Relaxed structures: ZrTa2MoS8

One point defect at a time was put into ZrTa2MoS8: S vacancy (next to 1 Ta and 2 Zr); Mo-on-Ta antisite (site 1 of 2); Mo-on-Ta antisite (site 2 of 2). The perfect cell has 24 atoms. Its lattice was held, and the atoms relaxed.

ZrTa2MoS8 (Pmm2), spin-polarized, relaxed in r2SCAN+rVV10:
{"group": "Pmm2", "cell": {"a": 3.34, "b": 12.344, "c": 5.826}, "sites": [["Mo", "1d", 0.5, 0.5, 0.836], ["S", "2g", 0, 0.1256, 0.3241], ["S", "2g", 0, 0.3786, 0.6707], ["S", "2h", 0.5, 0.1318, 0.8425], ["S", "2h", 0.5, 0.3763, 0.1642], ["Ta", "1b", 0, 0.5, 0.3303], ["Ta", "1c", 0.5, 0, 0.1555], ["Zr", "1a", 0, 0, 0.6751]]}

A neutral S vacancy (next to 1 Ta and 2 Zr) in ZrTa2MoS8 (Pmm2), 24-atom cell, spin-polarized, relaxed in r2SCAN+rVV10:
23
Lattice="-6.6792 0 0 3.3396 0 5.8256 0 12.3438 0" pbc="T T T"
S -1.67 1.652 0.888
S -1.67 10.727 0.884
S -5.009 11.141 0.864
Mo -5.009 6.161 0.968
Mo -1.67 6.157 0.968
S -3.344 4.661 1.941
S 0.004 4.661 1.941
S -3.339 7.66 1.937
S 0 7.66 1.937
Zr -3.209 0.029 2.005
Zr -0.131 0.029 2.005
Ta -3.34 6.163 3.918
Ta 0.001 6.163 3.918
S -3.404 10.683 3.874
S 0.065 10.683 3.874
S -3.319 1.555 4.038
S -0.021 1.555 4.038
Ta -1.67 12.168 4.589
S -1.67 4.635 4.886
S 1.67 4.633 4.883
S -1.67 7.694 4.887
S 1.67 7.69 4.889
Ta 1.67 12.322 4.862

A neutral S vacancy (next to 1 Ta and 2 Zr) in ZrTa2MoS8 (Pmm2), 24-atom cell, spin-polarized, relaxed in rVV10:
23
Lattice="-6.7626 0 0 3.3813 0 5.8895 0 12.3125 0" pbc="T T T"
S -1.691 1.676 0.899
S -1.691 10.682 0.901
S -5.072 11.111 0.884
Mo -5.072 6.141 0.985
Mo -1.691 6.138 0.989
Zr -3.247 0.039 2.027
Zr -0.134 0.039 2.027
S -3.387 4.617 1.959
S 0.006 4.617 1.959
S -3.382 7.666 1.954
S 0.001 7.666 1.954
S -3.442 10.633 3.912
S 0.061 10.633 3.912
Ta -3.38 6.145 3.951
Ta -0.001 6.145 3.951
S -3.359 1.579 4.081
S -0.023 1.579 4.081
Ta -1.691 12.135 4.645
S -1.691 4.599 4.94
S 1.691 4.6 4.936
S -1.691 7.692 4.941
S 1.691 7.687 4.944
Ta 1.691 12.294 4.917

A neutral Mo-on-Ta antisite (site 1 of 2) in ZrTa2MoS8 (Pmm2), 24-atom cell, spin-polarized, relaxed in r2SCAN+rVV10:
{"group": "Amm2", "cell": {"a": 12.344, "b": 6.679, "c": 11.651}, "sites": [["Mo", "2a", 0, 0, 0.668], ["Mo", "2b", 0.5, 0, 0.3314], ["Mo", "2b", 0.5, 0, 0.8313], ["S", "4c", 0.1289, 0, 0.8267], ["S", "4c", 0.1314, 0, 0.3279], ["S", "4c", 0.3757, 0, 0.6678], ["S", "4c", 0.3758, 0, 0.1678], ["S", "8f", 0.1255, 0.2488, 0.0892], ["S", "8f", 0.3787, 0.2499, 0.9154], ["Ta", "2a", 0, 0, 0.1709], ["Ta", "4e", 0.5, 0.2499, 0.5856], ["Zr", "4d", 0, 0.2473, 0.4143]]}

A neutral Mo-on-Ta antisite (site 1 of 2) in ZrTa2MoS8 (Pmm2), 24-atom cell, spin-polarized, relaxed in rVV10:
{"group": "Amm2", "cell": {"a": 12.312, "b": 6.763, "c": 11.779}, "sites": [["Mo", "2a", 0, 0, 0.6694], ["Mo", "2b", 0.5, 0, 0.3324], ["Mo", "2b", 0.5, 0, 0.8326], ["S", "4c", 0.1319, 0, 0.8271], ["S", "4c", 0.1325, 0, 0.3278], ["S", "4c", 0.3743, 0, 0.168], ["S", "4c", 0.3743, 0, 0.6681], ["S", "8f", 0.127, 0.2462, 0.5899], ["S", "8f", 0.3762, 0.25, 0.4149], ["Ta", "2a", 0, 0, 0.1685], ["Ta", "4e", 0.5, 0.2499, 0.0845], ["Zr", "4d", 0, 0.2489, 0.9133]]}

A neutral Mo-on-Ta antisite (site 2 of 2) in ZrTa2MoS8 (Pmm2), 24-atom cell, spin-polarized, relaxed in r2SCAN+rVV10:
{"group": "Amm2", "cell": {"a": 12.344, "b": 6.679, "c": 11.651}, "sites": [["Mo", "2b", 0.5, 0, 0.3334], ["Mo", "4e", 0.5, 0.2497, 0.5829], ["S", "4c", 0.1256, 0, 0.8379], ["S", "4c", 0.1257, 0, 0.3379], ["S", "4c", 0.3781, 0, 0.6646], ["S", "4c", 0.3796, 0, 0.1667], ["S", "8f", 0.1319, 0.2499, 0.0787], ["S", "8f", 0.378, 0.2471, 0.4174], ["Ta", "2b", 0.5, 0, 0.833], ["Ta", "4d", 0, 0.2499, 0.4222], ["Zr", "2a", 0, 0, 0.1623], ["Zr", "2a", 0, 0, 0.6623]]}

A neutral Mo-on-Ta antisite (site 2 of 2) in ZrTa2MoS8 (Pmm2), 24-atom cell, spin-polarized, relaxed in rVV10:
{"group": "Amm2", "cell": {"a": 12.312, "b": 6.763, "c": 11.779}, "sites": [["Mo", "2b", 0.5, 0, 0.3334], ["Mo", "4e", 0.5, 0.2497, 0.583], ["S", "4c", 0.1278, 0, 0.3381], ["S", "4c", 0.1278, 0, 0.8381], ["S", "4c", 0.376, 0, 0.6648], ["S", "4c", 0.3775, 0, 0.1668], ["S", "8f", 0.1332, 0.2499, 0.0786], ["S", "8f", 0.376, 0.2472, 0.4174], ["Ta", "2b", 0.5, 0, 0.8331], ["Ta", "4d", 0, 0.2499, 0.9209], ["Zr", "2a", 0, 0, 0.163], ["Zr", "2a", 0, 0, 0.663]]}
